Crystal record: Hf2ZrCr3N6 (P-62m)

This crystal was built from ZrMoN2 (P-6m2; itself made from NbN by substitution) by replacing 66.7% of the Zr by Hf in an ordered pattern, then replacing Mo by Cr.

Method
We optimised the atoms and lattice with plane-wave r2SCAN in VASP, keeping the symmetry. We then ran the hybrid HSE06 (VASP) on the result. For comparison we relaxed it with PBEsol (Quantum ESPRESSO).

Computing times, on virtual CPUs of a shared AMD EPYC server
Method | k-points | One run
r2SCAN (VASP) | 8×8×6 | not given
r2SCAN (GPAW) | 8×8×6 | 7.3 min on 8 CPUs
PBEsol (Quantum ESPRESSO) | 8×8×6 | not given
MS-B86bl (VASP) | 8×8×6 | not given
TPSS (VASP) | 8×8×6 | not given
HSE06 (VASP) | 8×8×6 | not given
HSEsol (VASP) | 8×8×6 | not given
PBEsol+DMFT (w2dynamics) | 10×10×8 | not given
One run is the wall time to compute the 12-atom cell from scratch, at fixed geometry with those k-points, plus any analysis of its bands, orbitals and charges, which differs between methods. HSE06 (VASP) takes its exact exchange from every second k-point along each axis. HSEsol (VASP) takes its exact exchange from every second k-point along each axis. DMFT's k-points and times are for primitive cells, which can have fewer atoms, and one run covers its bands and all the iterations of its loop.

The properties listed below are for a state with no moment on Cr. HSE06 tends to make a metal's bands too wide and its moments too large, so a GGA is often nearer to measurement. The density of states is a broadened average over interpolated bands, and can be 20% or more from the value at the Fermi level itself. A review of the runs doubts the density of states, as the average over energy may be far from the value at the Fermi level itself, and can even change the other way.

Structure
The crystal is hexagonal (P-62m). Its primitive cell in POSCAR format:
Hf2ZrCr3N6
1.0
4.344 -2.508 0
-4.344 -2.508 0
0 0 -5.531
N Hf Zr Cr
6 2 1 3
Direct
0.6667 0.6628 0.2205
0.0039 0.3372 0.2205
0.3294 0 0.2205
0.6667 0.6628 0.7795
0.0039 0.3372 0.7795
0.3294 0 0.7795
0 0.6667 0.5
0.3333 0.3333 0.5
0.6667 0 0.5
0 0.6667 0
0.3333 0.3333 0
0.6667 0 0

Stability
At 0 K, the machine-learned potential PET-OMat-S finds no imaginary vibration in a supercell of 48 atoms.

Properties
Method | Formation energy (eV/atom) | Volume per atom (Å³) | Density of states within 0.4 eV of E_F (states/eV per atom)
r2SCAN | −0.844 | 10.04 | 0.64
HSE06 | n/a | n/a | 0.29
PBEsol | −0.966 | 9.83 | 0.59

It has no band gap in r2SCAN, and the states at the Fermi level are mainly Cr d. It has none in HSE06 or HSEsol either. Local-orbital LDA in the program SIESTA disagrees on the formation energy, giving −1.386 eV/atom. MS-B86bl in the program VASP disagrees on the formation energy, giving −0.583 eV/atom. Dynamical mean-field theory (PBEsol+DMFT in w2dynamics; U = 5.7 eV and J = 0.7 eV on Cr d; a static U of 6 eV on N p) describes the paramagnet at 600 K. Such results depend on U and J, and some true Mott insulators stay metals. The paramagnet is a Fermi liquid. It has a mass enhancement of 1.5 and no large unscreened d moment.